Relaxed structures: Y3ReB7

In Y3ReB7, every Re atom was replaced by Mn or Fe. Each began in the structure of Y3ReB7, and the atoms and the lattice relaxed within its symmetry.

Y3MnB7 (Cmcm), spin-polarized, relaxed in PBEsol (VASP):
{"group": "Cmcm", "cell": {"a": 3.398, "b": 15.633, "c": 9.241}, "sites": [["B", "4c", 0, 0.4598, 0.75], ["B", "8f", 0, 0.2726, 0.0321], ["B", "8f", 0, 0.3701, 0.1529], ["B", "8f", 0, 0.4785, 0.0978], ["Mn", "4c", 0, 0.0533, 0.75], ["Y", "4c", 0, 0.2404, 0.75], ["Y", "8f", 0, 0.1042, 0.0602]]}

Y3FeB7 (Cmcm), relaxed in PBEsol (VASP):
{"group": "Cmcm", "cell": {"a": 3.379, "b": 15.592, "c": 9.238}, "sites": [["B", "4c", 0, 0.4598, 0.75], ["B", "8f", 0, 0.2724, 0.0326], ["B", "8f", 0, 0.3702, 0.1532], ["B", "8f", 0, 0.4784, 0.0984], ["Fe", "4c", 0, 0.0539, 0.75], ["Y", "4c", 0, 0.2425, 0.75], ["Y", "8f", 0, 0.1048, 0.0604]]}
